Relaxed structures: AuTe2I

In AuTe2I, every Au atom was replaced by As, Sb or Hg. Each began in the structure of AuTe2I, and the atoms and the lattice relaxed within its symmetry.

AuTe2I (Pmma), unstable to distortion according to a learned potential, relaxed in WC (SIESTA):
{"group": "Pmma", "cell": {"a": 12.31, "b": 4.125, "c": 4.752}, "sites": [["Au", "2c", 0, 0, 0.5], ["I", "2e", 0.25, 0, 0.2658], ["Te", "4j", 0.0874, 0.5, 0.8065]]}

AsTe2I (Pmma), unstable to distortion according to a learned potential, relaxed in WC (SIESTA):
{"group": "Pmma", "cell": {"a": 11.295, "b": 4.019, "c": 5.556}, "sites": [["As", "2c", 0, 0, 0.5], ["I", "2e", 0.25, 0, 0.345], ["Te", "4j", 0.0921, 0.5, 0.8349]]}

SbTe2I (Pmma), relaxed in WC (SIESTA):
{"group": "Pmma", "cell": {"a": 11.574, "b": 4.27, "c": 5.677}, "sites": [["I", "2e", 0.25, 0, 0.3224], ["Sb", "2c", 0, 0, 0.5], ["Te", "4j", 0.0942, 0.5, 0.8459]]}

HgTe2I (Pmma), unstable to distortion according to a learned potential, relaxed in WC (SIESTA):
{"group": "Pmma", "cell": {"a": 11.719, "b": 4.233, "c": 5.192}, "sites": [["Hg", "2c", 0, 0, 0.5], ["I", "2e", 0.25, 0, 0.2885], ["Te", "4j", 0.0894, 0.5, 0.8271]]}

AsTe2I (Pmma), held on the lattice of AuTe2I, relaxed in PBEsol (VASP):
{"group": "Pmma", "cell": {"a": 12.385, "b": 4.074, "c": 4.736}, "sites": [["As", "2c", 0, 0, 0.5], ["I", "2e", 0.25, 0, 0.3525], ["Te", "4j", 0.0929, 0.5, 0.8439]]}

AsTe2I (Pmma), held on the lattice of AuTe2I, relaxed in WC (SIESTA):
{"group": "Pmma", "cell": {"a": 12.308, "b": 4.125, "c": 4.753}, "sites": [["As", "2c", 0, 0, 0.5], ["I", "2e", 0.25, 0, 0.342], ["Te", "4j", 0.0955, 0.5, 0.8437]]}
